Relaxed structures: Ge2SSe

One point defect at a time was put into Ge2SSe: S vacancy; Ge-on-Se antisite; H interstitial. The perfect cell has 28 atoms. Its lattice was held, and the atoms relaxed.

A neutral S vacancy in Ge2SSe (R3m), 28-atom cell, relaxed in LDA (VASP):
{"group": "R3", "cell": {"a": 10.101, "c": 19.127}, "sites": [["Ge", "3a", 0, 0, 0.0228], ["Ge", "3a", 0, 0, 0.5292], ["Ge", "9b", 0.0425, 0.8111, 0.1992], ["Ge", "9b", 0.0511, 0.8119, 0.6894], ["Ge", "9b", 0.1399, 0.4274, 0.5296], ["Ge", "9b", 0.1523, 0.4428, 0.0192], ["S", "9b", 0.0481, 0.8083, 0.9314], ["S", "9b", 0.1444, 0.4263, 0.264], ["Se", "3a", 0, 0, 0.766], ["Se", "9b", 0.0388, 0.7983, 0.4361], ["Se", "9b", 0.1328, 0.4275, 0.7626]]}

A neutral Ge-on-Se antisite in Ge2SSe (R3m), 28-atom cell, relaxed in LDA (VASP):
{"group": "R3", "cell": {"a": 10.101, "c": 19.127}, "sites": [["Ge", "3a", 0, 0, 0.2458], ["Ge", "3a", 0, 0, 0.484], ["Ge", "3a", 0, 0, 0.7375], ["Ge", "9b", 0.0389, 0.8135, 0.406], ["Ge", "9b", 0.0494, 0.8101, 0.9091], ["Ge", "9b", 0.1407, 0.4272, 0.7363], ["Ge", "9b", 0.1567, 0.4459, 0.242], ["S", "3a", 0, 0, 0.9776], ["S", "9b", 0.0467, 0.8118, 0.6457], ["S", "9b", 0.1507, 0.4312, 0.9805], ["Se", "9b", 0.0464, 0.8097, 0.1448], ["Se", "9b", 0.1432, 0.4285, 0.4795]]}

A neutral H interstitial in Ge2SSe (R3m), 28-atom cell, relaxed in LDA (VASP):
29
Lattice="1.1032 5.7266 6.3754 -4.4094 3.8177 -6.3748 -5.5092 -1.9089 6.3766" pbc="T T T"
S -4.224 3.787 -1.634
Ge -6.449 3.831 0.144
Ge -3.122 5.706 0.107
Ge -9.831 1.927 0.165
Ge -3.114 1.887 0.159
Se -1.958 7.634 1.499
Se -5.371 1.924 1.583
Se -8.685 3.83 1.596
Se -2.048 3.818 1.596
Se -5.346 5.739 1.593
Se -2.137 -0.021 1.692
Ge -3.898 7.615 3.347
Ge -0.946 1.873 3.445
Ge -4.217 3.813 3.425
Ge -0.895 5.705 3.449
Ge -4.284 0.02 3.476
Ge -7.509 1.929 3.453
Ge -7.609 5.722 3.477
H -5.394 7.603 4.076
S -6.471 3.827 4.749
S -3.073 5.737 4.707
S -6.512 0.012 4.794
S -3.174 1.926 4.769
S 0.137 3.812 4.758
S -6.814 7.666 4.961
Ge -5.336 1.918 6.493
Ge -2.031 3.801 6.544
Ge -5.296 5.743 6.454
Se -4.257 3.84 7.936
